Crystal record: NbCo4Ge3 (I4/mmm)

This crystal was modelled from TiRu4Ge3 (I4/mmm) by replacing Ru by Co, then replacing Ti by Nb.

Our DFT code relaxed the cell in PBEsol, with our DFT code's soft PAW datasets, plane waves to 420 eV, Gaussian smearing of 0.1 eV. That geometry also served for rMS-RPBEl (VASP). A copy was also relaxed with the hybrid HSE06 (our DFT code) and the machine-learned potential PET-OMat-S.

Computing times, on virtual CPUs of a shared AMD EPYC server
Method | k-points | One run
PBEsol (our DFT code) | 10×10×10 | 85 s on 1 CPU
rMS-RPBEl (VASP) | 10×10×10 | not given
r2SCAN (our DFT code) | 10×10×10 | 67 s on 1 CPU
HSE06 (our DFT code) | 8×8×8 | 41 s on 16 CPUs
PET-OMat-S | n/a | under 1 s on 1 CPU
PBEsol+DMFT (w2dynamics) | 10×10×10 | not given
One run is the wall time to compute the 8-atom cell from scratch, at fixed geometry with those k-points, plus any analysis of its bands, orbitals and charges, which differs between methods. DMFT's k-points and times are for primitive cells, which can have fewer atoms, and one run covers its bands and all the iterations of its loop.

HSE06 tends to make a metal's bands too wide and its moments too large, so a GGA is often nearer to measurement. rMS-RPBEl is a regularised meta-GGA “made simple”, meant for molecules on metals. The density of states is a broadened average over interpolated bands, and can be 20% or more from the value at the Fermi level itself. Bulk NbCo4Ge3 was computed with parallel spins. At its relaxed geometry under PBEsol, one antiparallel start ends within 15 meV per magnetic atom, so the true order is left open.

The crystal is tetragonal, I4/mmm (No. 139), with a = 3.931 Å, c = 12.677 Å. Its sites are Nb 2a (0, 0, 0); Ge 2b (0, 0, 1/2), 4e (0, 0, 0.2467); Co 8g (0, 1/2, 0.1359).

At 0 K, PBEsol finds no imaginary vibration at the zone centre, though HSE06 finds it unstable against strain.

Property | Method and value
Formation energy (eV/atom) | PBEsol gives −0.194, PET-OMat-S gives −0.126
Spin moment per atom (μB) | PBEsol gives 0.30, HSE06 gives 0.60, rMS-RPBEl gives 0.36
Volume per atom (Å³) | PBEsol gives 12.25, PET-OMat-S gives 12.79
Bulk modulus (GPa) | PBEsol gives 204, PET-OMat-S gives 176
Density of states at E_F (states/eV per atom) | PBEsol gives 0.75, HSE06 gives 0.20, rMS-RPBEl gives 0.56
Shear modulus (GPa) | PBEsol gives 48, PET-OMat-S gives 39

It has no band gap in PBEsol, and the states at the Fermi level are mainly Co d. It has none in HSE06 either. Dynamical mean-field theory (PBEsol+DMFT in w2dynamics; U = 7.3 eV and J = 0.88 eV on Co d; U = 3 eV and J = 0.48 eV on Nb d) describes the paramagnet at 600 K. Such results depend on U and J. The paramagnet is a Fermi liquid. It has a mass enhancement of 1.5 and no large unscreened d moment.